Relaxed structures: TaMn4Al3

In TaMn4Al3, every Mn atom was replaced by Cr, Ni or Cu. Each began in the structure of TaMn4Al3, and the atoms and the lattice relaxed within its symmetry.

TaMn4Al3 (P4/mmm), spin-polarized, relaxed in PBEsol:
{"group": "P4/mmm", "cell": {"a": 2.994, "c": 11.447}, "sites": [["Al", "1b", 0, 0, 0.5], ["Al", "2g", 0, 0, 0.251], ["Mn", "2h", 0.5, 0.5, 0.1299], ["Mn", "2h", 0.5, 0.5, 0.3762], ["Ta", "1a", 0, 0, 0]]}

TaMn4Al3 (P4/mmm), spin-polarized, relaxed in HSE06 (doubtful):
{"group": "P4/mmm", "cell": {"a": 3.197, "c": 12.288}, "sites": [["Al", "1b", 0, 0, 0.5], ["Al", "2g", 0, 0, 0.2472], ["Mn", "2h", 0.5, 0.5, 0.1266], ["Mn", "2h", 0.5, 0.5, 0.3772], ["Ta", "1a", 0, 0, 0]]}

TaCr4Al3 (P4/mmm), spin-polarized, relaxed in PBEsol:
{"group": "P4/mmm", "cell": {"a": 3.056, "c": 11.873}, "sites": [["Al", "1b", 0, 0, 0.5], ["Al", "2g", 0, 0, 0.2491], ["Cr", "2h", 0.5, 0.5, 0.1254], ["Cr", "2h", 0.5, 0.5, 0.3752], ["Ta", "1a", 0, 0, 0]]}

TaNi4Al3 (P4/mmm), relaxed in PBEsol:
{"group": "P4/mmm", "cell": {"a": 2.823, "c": 12.285}, "sites": [["Al", "1b", 0, 0, 0.5], ["Al", "2g", 0, 0, 0.2623], ["Ni", "2h", 0.5, 0.5, 0.1462], ["Ni", "2h", 0.5, 0.5, 0.382], ["Ta", "1a", 0, 0, 0]]}

TaCu4Al3 (P4/mmm), relaxed in PBEsol:
{"group": "P4/mmm", "cell": {"a": 2.886, "c": 12.69}, "sites": [["Al", "1b", 0, 0, 0.5], ["Al", "2g", 0, 0, 0.2556], ["Cu", "2h", 0.5, 0.5, 0.1437], ["Cu", "2h", 0.5, 0.5, 0.378], ["Ta", "1a", 0, 0, 0]]}

TaCu4Al3 (P4/mmm), relaxed in HSE06:
{"group": "P4/mmm", "cell": {"a": 2.918, "c": 12.728}, "sites": [["Al", "1b", 0, 0, 0.5], ["Al", "2g", 0, 0, 0.2549], ["Cu", "2h", 0.5, 0.5, 0.1447], ["Cu", "2h", 0.5, 0.5, 0.378], ["Ta", "1a", 0, 0, 0]]}
